Computed properties of RuCoIr6 (P4/mmm)

This crystal was built from RuFeIr6 (P4/mmm) by replacing Fe by Co.

The geometry is from PBEsol (VASP, 500 eV cutoff) under symmetry constraints. Values from the machine-learned potential PET-OMat-S follow a separate relaxation.

Computing times, on virtual CPUs of a shared Intel Xeon server
Method | k-points | One run
PBEsol (VASP) | 6×6×6 | not given
r2SCAN (VASP) | 6×6×6 | not given
PET-OMat-S | n/a | under 1 s on 1 CPU
PBEsol+DMFT (w2dynamics) | 12×12×6 | 15 min on 8 CPUs
One run is the wall time to compute the 16-atom cell from scratch, at fixed geometry with those k-points, plus any analysis of its bands, orbitals and charges, which differs between methods. DMFT's k-points and times are for primitive cells, which can have fewer atoms, and one run covers its bands and all the iterations of its loop.

The properties listed below are for a state with no moment on Co. The density of states is a broadened average over interpolated bands, and can be 20% or more from the value at the Fermi level itself. A review of the runs doubts the formation energy and density of states from r2SCAN (VASP), as a missing or small moment may come from starting with too little spin, or none.

The crystal is tetragonal (P4/mmm). Its 16-atom cell in POSCAR format:
RuCoIr6
1.0
-3.7823 -3.7823 0
-3.7823 3.7823 0
-3.7823 0 -7.5645
Co Ru Ir
2 2 12
Direct
0 0 0
0.5 0.5 0
0.25 0.25 0.5
0.75 0.75 0.5
0.5 0 0
0.75 0.25 0.5
0.874 0.374 0.752
0.126 0.626 0.248
0.874 0.874 0.752
0.126 0.126 0.248
0 0.5 0
0.25 0.75 0.5
0.374 0.874 0.752
0.626 0.126 0.248
0.374 0.374 0.752
0.626 0.626 0.248

At 0 K, PET-OMat-S finds no imaginary vibration in a supercell of 64 atoms.

Formation energy (eV/atom): PBEsol gives −0.009, PET-OMat-S gives −0.015
Volume per atom (Å³): PBEsol gives 13.53, PET-OMat-S gives 13.99
Bulk modulus (GPa): PET-OMat-S gives 297
Density of states within 0.4 eV of E_F (states/eV per atom): PBEsol gives 1.07

It has no band gap in PBEsol, and the states at the Fermi level are mainly Ir d and Co d. Dynamical mean-field theory (PBEsol+DMFT in w2dynamics; U = 7.3 eV and J = 0.88 eV on Co d; U = 4.7 eV and J = 0.62 eV on Ru d) describes the paramagnet at 600 K. Such results depend on U and J. The paramagnet is a Fermi liquid. It has a mass enhancement of 1.2 and no large unscreened d moment.